Relaxed structures: Sn3Ge3SeS2Te3

In Sn3Ge3SeS2Te3, every Ge atom was replaced by Cd or Pb. Each began in the structure of Sn3Ge3SeS2Te3, and the atoms and the lattice relaxed within its symmetry.

Sn3Ge3SeS2Te3 (Cm), relaxed in rVV10:
{"group": "Cm", "cell": {"a": 7.336, "b": 12.711, "c": 7.709, "beta": 108.52}, "sites": [["Ge", "2a", 0.181, 0, 0.4991], ["Ge", "4b", 0.1805, 0.3337, 0.5002], ["S", "4b", 0.4233, 0.333, 0.2274], ["Se", "2a", 0.4257, 0, 0.2362], ["Sn", "2a", 0.2043, 0.5, 0.0403], ["Sn", "4b", 0.1891, 0.1719, 0.041], ["Te", "2a", 0.417, 0.5, 0.708], ["Te", "4b", 0.4166, 0.1654, 0.7081]]}

Sn3Cd3SeS2Te3 (Cm), held on the lattice of Sn3Ge3SeS2Te3, relaxed in rVV10:
{"group": "Cm", "cell": {"a": 7.334, "b": 12.708, "c": 7.711, "beta": 108.54}, "sites": [["Cd", "2a", 0.1971, 0, 0.553], ["Cd", "4b", 0.1776, 0.3263, 0.5532], ["S", "4b", 0.4059, 0.1663, 0.7157], ["Se", "2a", 0.4028, 0.5, 0.7135], ["Sn", "2a", 0.1644, 0.5, 0.9976], ["Sn", "4b", 0.1671, 0.1674, 0.999], ["Te", "2a", 0.4156, 0, 0.2539], ["Te", "4b", 0.4201, 0.3338, 0.2546]]}
